Relaxed structures from a DFT study of interstitial Al in RuSi (P213)

They can include metastable forms and reference structures, such as a clean host or a free molecule. Learned potentials proposed many of the starting structures, and made any amorphous part.

A periodic cell (36 Ru and 36 Si atoms), relaxed in r2SCAN:
72
Lattice="0 -4.7051 -9.4102 -9.4102 0 4.7051 -4.7051 9.4102 0" pbc="T T T"
Ru -5.272 2.908 -7.62
Si -2.769 -2.76 -7.472
Si -5.119 -4.298 -6.644
Si -5.119 0.407 -6.644
Si -5.119 5.112 -6.644
Ru -7.616 -0.558 -6.493
Ru -2.911 -0.558 -6.493
Ru -7.616 4.147 -6.493
Ru -6.492 -2.918 -5.269
Ru -1.787 -2.918 -5.269
Ru -11.198 1.787 -5.269
Ru -6.492 1.787 -5.269
Si -8.999 -1.936 -5.116
Si -4.294 -1.937 -5.116
Si -8.999 2.768 -5.116
Si -4.295 2.769 -5.116
Si -11.349 -0.411 -4.293
Si -6.643 -0.411 -4.293
Si -1.938 -0.411 -4.293
Si -11.348 4.294 -4.293
Si -6.644 4.294 -4.293
Ru -8.845 -4.14 -4.144
Ru -8.845 0.565 -4.144
Ru -4.14 0.565 -4.144
Ru -8.845 5.27 -4.144
Ru -4.139 5.27 -4.144
Ru -9.977 -1.797 -2.915
Ru -5.272 -1.797 -2.915
Ru -9.977 2.908 -2.915
Ru -5.271 2.908 -2.915
Ru -5.272 7.613 -2.915
Si -7.474 -2.761 -2.767
Si -12.179 1.945 -2.767
Si -7.474 1.945 -2.767
Si -2.769 1.944 -2.767
Si -7.474 6.65 -2.768
Si -9.824 0.407 -1.939
Si -5.119 0.407 -1.939
Si -9.824 5.112 -1.939
Si -5.119 5.112 -1.939
Ru -7.616 -0.558 -1.787
Ru -2.911 -0.558 -1.788
Ru -12.321 4.147 -1.787
Ru -7.616 4.147 -1.787
Ru -2.911 4.147 -1.788
Ru -11.198 1.787 -0.564
Ru -6.492 1.787 -0.564
Ru -1.787 1.787 -0.564
Ru -11.198 6.492 -0.564
Ru -6.492 6.492 -0.564
Si -8.999 -1.937 -0.411
Si -8.999 2.768 -0.411
Si -4.294 2.768 -0.411
Si -9 7.474 -0.411
Si -4.294 7.473 -0.411
Si -6.643 -0.411 0.412
Si -11.348 4.294 0.412
Si -6.643 4.294 0.412
Si -6.643 8.999 0.412
Ru -8.845 0.565 0.561
Ru -4.139 0.565 0.561
Ru -8.845 5.27 0.561
Ru -4.14 5.27 0.561
Ru -9.977 2.908 1.79
Ru -5.271 2.908 1.79
Ru -9.977 7.613 1.79
Si -7.474 1.945 1.938
Si -12.179 6.65 1.938
Si -7.474 6.649 1.938
Si -9.824 0.407 2.766
Si -9.824 5.112 2.766
Ru -12.321 8.852 2.918

A periodic cell (1 Al, 36 Ru and 36 Si atoms, charge +3), relaxed in r2SCAN:
73
Lattice="0 -4.7051 -9.4102 -9.4102 0 4.7051 -4.7051 9.4102 0" pbc="T T T"
Si -2.079 -0.214 -8.71
Ru -5.248 2.886 -7.613
Si -2.803 -2.809 -7.464
Si -5.052 -4.342 -6.692
Si -5.149 0.37 -6.643
Si -5.112 5.084 -6.647
Ru -7.603 -0.572 -6.478
Ru -2.923 -0.568 -6.465
Ru -7.576 4.129 -6.512
Ru -6.341 -3.013 -5.317
Ru -1.766 -2.934 -5.268
Ru -11.185 1.813 -5.257
Ru -6.471 1.818 -5.27
Si -4.226 -1.997 -5.091
Si -8.964 2.797 -5.095
Si -4.273 2.752 -5.093
Al -8.185 -1.886 -4.438
Si -1.92 -0.443 -4.269
Si -6.465 -0.261 -4.25
Si -11.295 4.24 -4.316
Si -6.583 4.269 -4.292
Ru -8.85 0.566 -4.152
Ru -8.779 -4.209 -4.127
Ru -4.137 0.526 -4.147
Ru -8.781 5.209 -4.131
Ru -4.12 5.229 -4.105
Ru -5.258 -1.871 -2.91
Ru -10.059 -1.812 -2.93
Ru -9.959 2.878 -2.888
Ru -5.225 2.869 -2.886
Ru -5.243 7.589 -2.911
Si -7.445 1.928 -2.762
Si -2.772 1.899 -2.784
Si -7.437 6.602 -2.776
Si -12.199 1.956 -2.736
Si -7.373 -3.003 -2.571
Si -5.108 0.347 -1.927
Si -9.804 0.384 -1.905
Si -9.767 5.077 -1.924
Si -5.09 5.081 -1.914
Ru -7.616 -0.65 -1.844
Ru -2.913 -0.62 -1.819
Ru -12.295 4.114 -1.757
Ru -7.565 4.11 -1.789
Ru -2.827 4.132 -1.72
Ru -1.824 1.633 -0.598
Ru -11.2 1.75 -0.55
Ru -6.491 1.728 -0.573
Ru -6.474 6.474 -0.574
Si -8.963 2.718 -0.463
Ru -11.158 6.446 -0.483
Si -8.986 -1.972 -0.397
Si -4.295 2.721 -0.435
Si -8.963 7.448 -0.429
Si -4.288 7.49 -0.42
Si -6.646 -0.46 0.384
Si -11.345 4.245 0.429
Si -6.606 4.253 0.401
Si -6.634 8.906 0.404
Ru -8.835 0.531 0.546
Ru -4.131 0.518 0.526
Ru -8.783 5.251 0.521
Ru -4.191 5.276 0.573
Ru -9.95 2.879 1.727
Ru -5.261 2.867 1.769
Ru -9.935 7.608 1.782
Si -12.173 6.641 1.944
Si -7.423 6.636 1.913
Si -7.469 1.913 1.967
Si -9.757 5.357 2.591
Si -9.772 0.373 2.773
Ru -12.283 8.829 2.887
Si -10.055 3.534 3.927

A periodic cell (1 Al, 36 Ru and 36 Si atoms, charge +1), relaxed in r2SCAN:
73
Lattice="0 -4.7051 -9.4102 -9.4102 0 4.7051 -4.7051 9.4102 0" pbc="T T T"
Ru -5.241 2.946 -7.69
Si -2.816 -2.773 -7.493
Si -5.068 -4.356 -6.698
Si -5.128 0.407 -6.674
Si -5.145 5.122 -6.708
Ru -7.583 4.184 -6.55
Ru -2.915 -0.56 -6.504
Ru -7.538 -0.599 -6.411
Ru -6.368 -3.03 -5.379
Ru -1.779 -2.902 -5.289
Ru -6.42 1.972 -5.34
Ru -11.172 1.795 -5.246
Si -4.261 -1.973 -5.131
Si -8.967 2.82 -5.118
Si -4.241 2.811 -5.089
Si -11.378 -0.374 -4.265
Si -1.906 -0.43 -4.316
Si -11.323 4.275 -4.32
Si -6.589 4.302 -4.32
Ru -8.798 -4.056 -4.21
Si -6.35 0.033 -4.247
Ru -4.096 0.549 -4.167
Ru -8.815 0.616 -4.13
Ru -8.799 5.239 -4.14
Ru -4.149 5.273 -4.149
Al -7.758 -1.644 -4.032
Ru -10.026 -1.808 -2.965
Ru -5.341 -1.836 -2.943
Ru -9.967 2.922 -2.902
Ru -5.257 2.887 -2.879
Ru -5.276 7.596 -2.908
Si -12.173 1.939 -2.786
Si -2.817 1.966 -2.799
Si -7.472 6.619 -2.774
Si -7.488 1.982 -2.743
Si -7.53 -3.048 -2.358
Si -9.829 0.395 -1.941
Si -5.12 0.363 -1.908
Si -9.777 5.114 -1.925
Si -5.107 5.101 -1.941
Ru -7.618 -0.597 -1.761
Ru -2.945 -0.616 -1.814
Ru -12.29 4.128 -1.779
Ru -7.595 4.141 -1.773
Ru -2.888 4.174 -1.781
Ru -1.938 1.703 -0.614
Ru -11.206 1.772 -0.594
Ru -6.517 1.762 -0.561
Ru -6.486 6.479 -0.573
Si -4.308 2.747 -0.453
Si -9.022 -1.914 -0.377
Si -8.993 2.739 -0.435
Ru -11.123 6.454 -0.438
Si -8.947 7.433 -0.388
Si -4.279 7.47 -0.445
Si -6.635 -0.437 0.448
Si -6.615 4.277 0.421
Si -6.674 8.948 0.383
Ru -4.18 0.515 0.527
Si -11.367 4.274 0.455
Ru -8.846 0.54 0.569
Ru -8.788 5.239 0.601
Ru -4.14 5.275 0.554
Ru -10.005 2.882 1.745
Ru -5.242 2.892 1.75
Ru -9.937 7.577 1.821
Si -7.445 1.923 1.92
Si -7.429 6.669 1.893
Si -12.164 6.613 1.964
Si -9.821 0.371 2.774
Si -9.766 5.138 2.778
Ru -12.308 8.818 2.895
Si -9.432 2.826 3.973

A periodic cell (1 Al, 36 Ru and 36 Si atoms, charge +2, atomic moments summing to 1 μB), relaxed in r2SCAN:
73
Lattice="0 -4.7051 -9.4102 -9.4102 0 4.7051 -4.7051 9.4102 0" pbc="T T T"
Ru -5.239 2.947 -7.681
Si -2.814 -2.772 -7.491
Si -5.069 -4.352 -6.695
Si -5.119 0.41 -6.68
Si -5.147 5.118 -6.701
Ru -2.911 -0.555 -6.505
Ru -7.582 4.182 -6.541
Ru -7.558 -0.593 -6.414
Ru -6.376 -3.025 -5.377
Ru -1.779 -2.902 -5.292
Ru -6.428 1.949 -5.349
Ru -11.172 1.793 -5.249
Si -4.265 -1.967 -5.132
Si -8.972 2.819 -5.121
Si -4.249 2.809 -5.091
Si -11.378 -0.374 -4.268
Si -1.906 -0.43 -4.313
Si -11.323 4.275 -4.322
Si -6.595 4.308 -4.312
Ru -8.807 -4.062 -4.2
Si -6.345 0.022 -4.245
Ru -4.095 0.55 -4.17
Ru -4.147 5.267 -4.152
Ru -8.807 0.615 -4.131
Ru -8.805 5.246 -4.145
Al -7.759 -1.646 -4.023
Ru -10.021 -1.8 -2.964
Ru -5.341 -1.837 -2.937
Ru -9.966 2.92 -2.902
Ru -5.259 2.889 -2.888
Ru -5.275 7.593 -2.908
Si -12.166 1.93 -2.787
Si -2.811 1.959 -2.798
Si -7.471 6.619 -2.774
Si -7.489 1.984 -2.742
Si -7.531 -3.053 -2.353
Si -9.829 0.402 -1.941
Si -5.118 0.366 -1.907
Si -9.777 5.113 -1.928
Si -5.105 5.102 -1.941
Ru -7.622 -0.6 -1.756
Ru -2.945 -0.612 -1.818
Ru -12.294 4.117 -1.788
Ru -7.592 4.146 -1.779
Ru -2.886 4.163 -1.786
Ru -1.927 1.699 -0.609
Ru -11.2 1.779 -0.582
Ru -6.514 1.764 -0.564
Ru -6.485 6.482 -0.57
Si -9.022 -1.917 -0.373
Si -8.985 2.744 -0.439
Si -4.309 2.751 -0.449
Ru -11.122 6.448 -0.436
Si -8.948 7.437 -0.388
Si -4.28 7.472 -0.443
Si -6.615 4.282 0.417
Si -6.675 8.944 0.384
Si -6.636 -0.433 0.452
Ru -4.176 0.52 0.531
Si -11.364 4.266 0.452
Ru -4.14 5.275 0.548
Ru -8.852 0.545 0.565
Ru -8.79 5.239 0.598
Ru -9.985 2.88 1.743
Ru -5.247 2.899 1.754
Ru -9.937 7.579 1.818
Si -7.446 1.923 1.917
Si -7.435 6.673 1.888
Si -12.165 6.615 1.962
Si -9.824 0.367 2.768
Si -9.774 5.142 2.771
Ru -12.309 8.821 2.895
Si -9.429 2.826 3.98

A periodic cell (1 Al, 36 Ru and 36 Si atoms, charge +3), relaxed in r2SCAN:
73
Lattice="0 -4.7051 -9.4102 -9.4102 0 4.7051 -4.7051 9.4102 0" pbc="T T T"
Ru -5.221 2.835 -7.628
Si -2.691 -2.77 -7.527
Si -4.82 -3.963 -6.807
Si -5.067 0.366 -6.678
Ru -7.516 4.131 -6.561
Si -5.147 5.055 -6.607
Ru -7.567 -0.62 -6.509
Ru -2.888 -0.594 -6.506
Si -10.314 3.864 -5.485
Ru -6.478 -3.025 -5.268
Ru -1.778 -2.941 -5.267
Ru -11.18 1.698 -5.299
Ru -6.376 1.704 -5.272
Si -4.248 -1.952 -5.085
Si -9.003 -1.949 -5.13
Al -8.608 2.468 -5.093
Si -4.24 2.7 -5.074
Si -11.322 -0.484 -4.298
Si -6.59 -0.501 -4.305
Si -1.909 -0.464 -4.302
Si -6.598 4.253 -4.302
Ru -8.797 5.209 -4.18
Ru -8.946 -4.132 -4.116
Ru -8.796 0.401 -4.099
Ru -4.103 0.491 -4.127
Ru -4.156 5.226 -4.137
Si -11.651 4.374 -3.873
Ru -5.252 -1.877 -2.907
Ru -9.953 -1.833 -2.889
Ru -5.263 2.849 -2.908
Ru -10.005 2.877 -2.941
Ru -5.269 7.563 -2.916
Si -2.751 1.905 -2.782
Si -7.451 6.604 -2.761
Si -7.5 -2.757 -2.724
Si -12.176 1.876 -2.739
Si -7.46 1.869 -2.748
Si -9.803 0.361 -1.904
Si -5.114 0.351 -1.943
Si -9.795 5.095 -1.924
Si -5.118 5.063 -1.939
Ru -7.591 -0.601 -1.756
Ru -2.891 -0.61 -1.798
Ru -7.626 4.095 -1.8
Ru -2.896 4.108 -1.816
Ru -12.312 4.132 -1.695
Ru -11.184 1.748 -0.558
Ru -6.492 1.753 -0.557
Ru -1.794 1.776 -0.577
Ru -6.494 6.438 -0.558
Si -4.294 2.758 -0.46
Ru -11.196 6.458 -0.529
Si -8.991 -1.978 -0.398
Si -8.988 2.721 -0.409
Si -8.984 7.444 -0.423
Si -4.324 7.397 -0.435
Si -6.636 -0.438 0.415
Si -6.661 4.25 0.394
Si -6.606 8.948 0.39
Ru -4.098 0.559 0.471
Si -11.325 4.278 0.479
Ru -4.1 5.221 0.531
Ru -8.836 0.512 0.578
Ru -8.846 5.254 0.582
Ru -9.948 2.866 1.791
Ru -5.24 2.898 1.77
Ru -9.959 7.65 1.798
Si -7.464 1.898 1.935
Si -12.184 6.596 1.915
Si -7.412 6.598 1.922
Si -9.874 0.379 2.749
Si -9.791 5.046 2.782
Ru -12.393 8.794 2.947

A periodic cell (1 Al, 36 Ru and 36 Si atoms, charge +3), relaxed in r2SCAN:
73
Lattice="0 -4.7051 -9.4102 -9.4102 0 4.7051 -4.7051 9.4102 0" pbc="T T T"
Ru -5.266 2.924 -7.623
Si -2.75 -2.728 -7.512
Si -5.107 0.44 -6.691
Si -5.124 5.15 -6.684
Si -5.105 -4.272 -6.633
Ru -7.645 -0.539 -6.562
Ru -2.874 -0.527 -6.6
Ru -7.606 4.148 -6.516
Ru -6.542 -2.906 -5.335
Ru -1.792 -2.879 -5.318
Ru -11.227 1.824 -5.284
Si -9.049 -1.935 -5.191
Si -4.292 -1.903 -5.246
Ru -6.502 1.783 -5.233
Si -9.016 2.795 -5.162
Si -4.281 2.843 -5.19
Si -6.769 -0.521 -4.444
Si -1.88 -0.387 -4.39
Si -11.36 -0.392 -4.333
Ru -4 0.62 -4.346
Si -11.369 4.336 -4.322
Si -6.659 4.367 -4.348
Ru -8.885 -4.126 -4.201
Ru -8.88 0.587 -4.177
Ru -8.865 5.326 -4.212
Ru -4.076 5.353 -4.214
Ru -5.311 -1.76 -3.072
Ru -9.969 -1.788 -2.979
Ru -9.985 2.97 -2.972
Ru -5.251 3.097 -2.976
Ru -5.299 7.643 -2.939
Si -7.511 -2.757 -2.824
Al -5.585 0.816 -2.758
Si -12.188 1.996 -2.825
Si -2.815 1.969 -2.805
Si -7.624 2.129 -2.831
Si -7.49 6.695 -2.816
Si -9.863 0.435 -2.005
Si -9.839 5.167 -2.01
Si -5.076 5.238 -1.987
Ru -7.65 -0.537 -1.824
Ru -3.006 -0.55 -1.815
Ru -12.304 4.229 -1.849
Ru -7.631 4.235 -1.84
Ru -2.919 4.185 -1.83
Si -5.379 -0.611 -1.047
Ru -11.162 1.852 -0.656
Ru -6.521 1.806 -0.624
Ru -1.845 1.8 -0.596
Ru -6.48 6.533 -0.563
Ru -11.104 6.597 -0.616
Si -9.034 -1.894 -0.46
Si -4.305 2.76 -0.477
Si -8.999 2.834 -0.437
Si -4.295 7.506 -0.412
Si -8.666 7.342 -0.168
Si -11.313 4.337 0.352
Si -6.62 4.293 0.353
Si -6.637 9.031 0.398
Ru -8.914 0.612 0.525
Ru -4.146 5.296 0.519
Si -6.855 -0.355 0.644
Ru -4.155 0.572 0.589
Ru -8.839 5.22 0.56
Ru -5.274 2.933 1.738
Ru -10.017 2.919 1.771
Ru -9.98 7.623 1.814
Si -7.504 1.993 1.879
Si -12.181 6.665 1.932
Si -7.447 6.612 1.993
Si -9.884 0.431 2.736
Si -9.868 5.115 2.764
Ru -12.352 8.877 2.901

A periodic cell (1 Al, 36 Ru and 36 Si atoms, charge +2, atomic moments summing to 1 μB), relaxed in r2SCAN:
73
Lattice="0 -4.7051 -9.4102 -9.4102 0 4.7051 -4.7051 9.4102 0" pbc="T T T"
Ru -5.226 3.018 -7.726
Si -2.723 -2.778 -7.562
Al -5.112 0.777 -6.965
Si -5.11 -4.344 -6.761
Si -5.048 5.16 -6.736
Ru -7.602 4.192 -6.596
Ru -7.562 -0.552 -6.462
Ru -2.925 -0.605 -6.503
Si -5.438 -0.917 -5.526
Ru -6.405 -3.022 -5.355
Ru -1.68 -2.939 -5.293
Ru -11.156 1.816 -5.335
Ru -6.526 1.895 -5.276
Si -9.002 -1.922 -5.171
Si -8.974 2.801 -5.162
Si -4.276 2.814 -5.157
Si -3.889 -2.355 -5.122
Si -11.298 -0.411 -4.365
Si -6.57 4.246 -4.372
Si -1.94 -0.393 -4.297
Si -11.327 4.224 -4.34
Ru -8.776 -4.102 -4.235
Ru -8.918 0.589 -4.151
Ru -4.169 0.615 -4.183
Ru -4.094 5.258 -4.188
Ru -8.777 5.104 -4.114
Si -6.777 -0.108 -3.966
Ru -9.964 -1.812 -2.956
Ru -5.227 -1.802 -3.05
Ru -5.25 7.604 -2.957
Ru -9.966 2.879 -2.915
Ru -5.247 2.925 -2.927
Si -7.423 -2.765 -2.827
Si -12.163 1.948 -2.825
Si -7.509 2.025 -2.779
Si -2.725 1.964 -2.823
Si -7.44 6.609 -2.767
Si -5.09 0.42 -1.954
Si -5.081 5.125 -1.986
Ru -2.898 -0.556 -1.871
Si -9.852 0.38 -1.945
Ru -2.846 4.153 -1.865
Si -9.801 5.082 -1.928
Ru -7.599 -0.546 -1.814
Ru -12.283 4.159 -1.844
Ru -7.594 4.154 -1.776
Ru -11.21 1.779 -0.597
Ru -6.496 1.784 -0.601
Ru -1.77 1.788 -0.625
Ru -11.157 6.505 -0.625
Ru -6.479 6.51 -0.597
Si -4.27 2.786 -0.51
Si -8.96 7.459 -0.475
Si -4.264 7.497 -0.508
Si -8.931 -1.942 -0.418
Si -8.99 2.756 -0.447
Si -6.647 9.018 0.328
Si -6.623 -0.407 0.378
Si -11.301 4.297 0.363
Si -6.601 4.303 0.373
Ru -4.053 5.288 0.401
Ru -8.846 0.553 0.511
Ru -4.136 0.578 0.469
Ru -8.8 5.265 0.555
Ru -9.925 2.908 1.749
Ru -5.251 2.897 1.7
Ru -9.944 7.607 1.719
Si -7.469 1.928 1.873
Si -12.137 6.639 1.876
Si -7.455 6.713 1.88
Si -9.795 0.409 2.719
Si -9.799 5.12 2.731
Ru -12.294 8.845 2.83

A periodic cell (1 Al, 36 Ru and 36 Si atoms, charge +2, atomic moments summing to 1 μB), relaxed in r2SCAN:
73
Lattice="0 -4.7051 -9.4102 -9.4102 0 4.7051 -4.7051 9.4102 0" pbc="T T T"
Ru -5.275 2.891 -7.592
Si -2.814 -2.771 -7.476
Si -5.158 -4.351 -6.628
Si -5.109 0.422 -6.604
Si -5.134 5.066 -6.605
Ru -2.909 -0.567 -6.452
Ru -7.626 -0.521 -6.496
Ru -7.658 4.104 -6.493
Ru -6.583 -2.943 -5.368
Ru -1.843 -2.99 -5.299
Ru -11.195 1.732 -5.228
Ru -6.517 1.787 -5.248
Si -4.325 -1.975 -5.15
Si -4.3 2.743 -5.108
Si -9.029 2.755 -5.1
Si -9.024 -1.689 -4.882
Si -11.374 -0.457 -4.267
Si -6.645 -0.403 -4.298
Si -6.68 4.248 -4.289
Si -11.336 4.266 -4.257
Si -1.948 -0.437 -4.244
Ru -8.912 5.227 -4.172
Ru -4.158 5.178 -4.184
Ru -8.852 -4.153 -4.102
Ru -4.17 0.537 -4.141
Ru -8.855 0.568 -4.1
Ru -5.29 7.431 -3.053
Ru -5.34 -1.852 -2.974
Ru -9.98 2.878 -2.879
Ru -5.278 2.882 -2.913
Ru -10.007 -1.809 -2.829
Si -2.75 1.889 -2.757
Si -7.483 1.962 -2.768
Si -7.52 6.593 -2.791
Si -7.499 -2.792 -2.731
Si -12.169 1.891 -2.723
Si -5.22 0.372 -1.979
Si -5.137 5.088 -1.962
Si -9.826 0.398 -1.868
Si -9.838 5.099 -1.936
Ru -7.622 -0.562 -1.761
Ru -3.073 -0.609 -1.826
Ru -12.315 4.101 -1.799
Ru -2.916 4.112 -1.791
Ru -7.614 4.165 -1.802
Al -0.796 -0.387 -1.462
Ru -6.508 1.806 -0.58
Ru -11.222 6.468 -0.564
Ru -6.473 6.541 -0.56
Si -9.008 -2.011 -0.466
Ru -11.204 1.768 -0.515
Ru -1.774 1.764 -0.541
Si -4.269 2.73 -0.431
Si -9.02 2.776 -0.432
Si -9.056 7.449 -0.399
Si -4.17 7.327 -0.303
Si -6.671 -0.432 0.431
Si -11.368 4.282 0.387
Si -6.596 4.365 0.379
Ru -8.836 5.272 0.544
Ru -4.22 0.534 0.586
Ru -4.134 5.216 0.59
Si -6.823 8.954 0.554
Ru -8.838 0.571 0.654
Si -7.325 2.197 1.601
Ru -5.205 2.942 1.778
Ru -9.986 2.959 1.78
Ru -10.022 7.561 1.809
Si -12.204 6.551 1.929
Si -7.482 6.617 1.95
Si -9.839 5.14 2.74
Si -8.796 1.343 3.025
Ru -12.339 8.723 2.968

A periodic cell (1 Al, 36 Ru and 36 Si atoms, charge +1), relaxed in r2SCAN:
73
Lattice="0 -4.7051 -9.4102 -9.4102 0 4.7051 -4.7051 9.4102 0" pbc="T T T"
Ru -5.293 2.897 -7.619
Si -2.854 -2.799 -7.445
Si -5.14 5.1 -6.669
Si -5.146 -4.366 -6.621
Si -5.158 0.365 -6.626
Ru -2.953 -0.592 -6.477
Ru -7.639 4.091 -6.491
Ru -7.688 -0.638 -6.366
Ru -1.827 -2.981 -5.276
Ru -6.534 1.736 -5.259
Ru -6.383 -2.978 -5.17
Ru -11.217 1.741 -5.228
Si -4.308 2.717 -5.152
Si -4.252 -1.977 -5.079
Si -9.018 2.723 -5.101
Si -9.253 -1.759 -4.968
Si -1.968 -0.464 -4.279
Si -6.648 4.236 -4.312
Ru -8.878 -4.079 -4.214
Si -6.647 -0.461 -4.215
Si -11.419 -0.429 -4.237
Si -11.371 4.25 -4.248
Ru -4.144 5.228 -4.18
Ru -8.878 0.526 -4.065
Ru -4.184 0.494 -4.139
Ru -8.835 5.205 -4.129
Ru -5.258 2.876 -2.959
Ru -5.299 7.522 -2.97
Ru -5.27 -1.88 -2.871
Ru -10.01 2.876 -2.904
Ru -10.027 -1.814 -2.818
Si -7.452 1.919 -2.81
Si -7.497 6.615 -2.788
Si -7.477 -2.826 -2.718
Si -12.23 1.932 -2.749
Si -2.864 1.909 -2.729
Si -5.154 0.33 -1.952
Si -5.148 5.118 -2.015
Al -0.695 0.237 -1.915
Si -9.825 5.09 -1.945
Ru -2.996 -0.595 -1.776
Si -9.822 0.368 -1.843
Ru -7.603 4.118 -1.841
Ru -12.339 4.159 -1.816
Ru -2.962 4.151 -1.778
Ru -7.601 -0.611 -1.741
Ru -6.465 1.77 -0.649
Si -9.234 2.789 -0.613
Ru -6.509 6.541 -0.574
Ru -11.302 1.746 -0.543
Ru -1.942 1.821 -0.476
Ru -11.163 6.42 -0.521
Si -9.013 -1.987 -0.421
Si -4.285 2.716 -0.402
Si -8.981 7.382 -0.364
Si -4.309 7.466 -0.417
Si -6.386 4.401 0.189
Si -11.394 4.241 0.416
Si -6.7 8.987 0.434
Si -6.632 -0.415 0.459
Ru -4.222 0.494 0.601
Ru -8.802 0.63 0.572
Ru -8.765 5.082 0.594
Ru -4.173 5.263 0.566
Si -7.686 2.761 1.098
Ru -5.345 2.9 1.767
Ru -9.966 7.508 1.822
Ru -10.062 2.872 1.87
Si -12.186 6.566 1.938
Si -7.489 6.606 1.945
Si -9.869 5.104 2.8
Si -8.162 1.548 2.903
Ru -12.282 8.748 2.937

A periodic cell (1 Al, 36 Ru and 36 Si atoms, charge +3), relaxed in r2SCAN:
73
Lattice="0 -4.7051 -9.4102 -9.4102 0 4.7051 -4.7051 9.4102 0" pbc="T T T"
Ru -5.24 3.022 -7.71
Si -2.719 -2.773 -7.566
Al -5.104 0.777 -6.963
Si -5.114 -4.34 -6.759
Si -5.046 5.158 -6.725
Ru -7.599 4.193 -6.582
Ru -7.565 -0.552 -6.461
Ru -2.921 -0.599 -6.507
Si -5.44 -0.916 -5.527
Ru -6.415 -3.016 -5.35
Ru -1.679 -2.938 -5.293
Ru -11.16 1.811 -5.335
Ru -6.534 1.888 -5.284
Si -8.997 -1.926 -5.166
Si -8.982 2.795 -5.168
Si -4.277 2.813 -5.154
Si -3.886 -2.349 -5.143
Si -11.299 -0.413 -4.365
Si -6.571 4.251 -4.363
Si -1.94 -0.392 -4.298
Si -11.331 4.222 -4.34
Ru -8.78 -4.109 -4.229
Ru -8.908 0.588 -4.153
Ru -4.17 0.612 -4.184
Ru -4.089 5.256 -4.19
Ru -8.78 5.122 -4.126
Si -6.772 -0.11 -3.967
Ru -9.959 -1.807 -2.952
Ru -5.235 -1.815 -3.045
Ru -5.252 7.603 -2.959
Ru -9.963 2.881 -2.92
Ru -5.248 2.925 -2.931
Si -7.428 -2.771 -2.825
Si -12.158 1.945 -2.826
Si -7.509 2.027 -2.778
Si -2.722 1.962 -2.824
Si -7.44 6.61 -2.764
Si -5.087 0.42 -1.954
Si -5.079 5.126 -1.986
Ru -2.901 -0.556 -1.872
Si -9.845 0.385 -1.944
Ru -2.846 4.149 -1.865
Si -9.804 5.08 -1.933
Ru -7.586 -0.555 -1.81
Ru -12.283 4.154 -1.847
Ru -7.595 4.159 -1.781
Ru -11.207 1.784 -0.595
Ru -6.495 1.783 -0.603
Ru -1.764 1.788 -0.625
Ru -11.157 6.503 -0.626
Ru -6.479 6.514 -0.595
Si -8.987 2.758 -0.45
Si -4.272 2.787 -0.508
Si -8.96 7.461 -0.471
Si -4.269 7.501 -0.502
Si -8.929 -1.943 -0.419
Si -6.644 9.019 0.321
Si -6.619 -0.404 0.384
Si -11.298 4.291 0.364
Si -6.602 4.307 0.371
Ru -4.057 5.291 0.398
Ru -8.844 0.552 0.502
Ru -4.13 0.581 0.475
Ru -8.804 5.263 0.557
Ru -9.919 2.903 1.748
Ru -5.255 2.898 1.703
Ru -9.944 7.608 1.722
Si -7.473 1.928 1.871
Si -12.139 6.641 1.877
Si -7.462 6.712 1.88
Si -9.797 0.408 2.711
Si -9.804 5.117 2.729
Ru -12.296 8.847 2.832

A periodic cell (1 Al, 36 Ru and 36 Si atoms, charge +1), relaxed in r2SCAN:
73
Lattice="0 -4.7051 -9.4102 -9.4102 0 4.7051 -4.7051 9.4102 0" pbc="T T T"
Ru -5.216 3.012 -7.739
Si -2.724 -2.784 -7.566
Al -5.102 0.781 -6.944
Si -5.112 -4.349 -6.769
Si -5.046 5.163 -6.746
Ru -7.605 4.193 -6.609
Ru -7.548 -0.552 -6.461
Ru -2.928 -0.611 -6.495
Si -5.424 -0.923 -5.512
Ru -6.399 -3.031 -5.36
Ru -1.677 -2.94 -5.295
Ru -11.156 1.822 -5.335
Ru -6.522 1.907 -5.265
Si -9.005 -1.918 -5.179
Si -8.97 2.807 -5.156
Si -4.275 2.825 -5.153
Si -3.896 -2.397 -5.149
Si -11.298 -0.405 -4.363
Si -6.57 4.24 -4.378
Si -1.945 -0.395 -4.297
Si -11.324 4.223 -4.339
Ru -8.772 -4.097 -4.243
Ru -8.932 0.589 -4.154
Ru -4.167 0.631 -4.181
Ru -4.1 5.262 -4.184
Ru -8.778 5.081 -4.101
Si -6.786 -0.108 -3.973
Ru -5.209 -1.792 -3.077
Ru -9.969 -1.817 -2.963
Ru -5.255 7.606 -2.954
Ru -9.969 2.874 -2.908
Ru -5.247 2.93 -2.918
Si -7.414 -2.757 -2.832
Si -12.172 1.959 -2.824
Si -7.508 2.019 -2.78
Si -2.724 1.971 -2.824
Si -7.451 6.613 -2.774
Si -5.096 0.42 -1.959
Si -5.081 5.127 -1.981
Ru -2.899 -0.554 -1.871
Si -9.861 0.378 -1.949
Ru -2.846 4.16 -1.863
Si -9.802 5.08 -1.922
Ru -7.614 -0.535 -1.825
Ru -7.599 4.146 -1.766
Ru -12.281 4.166 -1.839
Ru -11.212 1.775 -0.6
Ru -6.496 1.783 -0.597
Ru -1.776 1.787 -0.626
Ru -11.153 6.513 -0.625
Ru -6.484 6.508 -0.601
Si -4.269 2.787 -0.509
Si -8.957 7.458 -0.477
Si -4.266 7.493 -0.515
Si -8.931 -1.935 -0.414
Si -8.995 2.753 -0.439
Si -6.651 9.016 0.333
Si -6.631 -0.414 0.369
Si -11.302 4.306 0.366
Si -6.598 4.301 0.38
Ru -4.054 5.287 0.407
Ru -8.844 0.551 0.523
Ru -4.14 0.575 0.462
Ru -8.796 5.267 0.559
Ru -5.243 2.893 1.704
Ru -9.946 7.607 1.716
Ru -9.929 2.917 1.754
Si -7.463 1.929 1.874
Si -12.132 6.633 1.873
Si -7.444 6.709 1.883
Si -9.792 0.409 2.727
Si -9.788 5.122 2.74
Ru -12.293 8.84 2.829
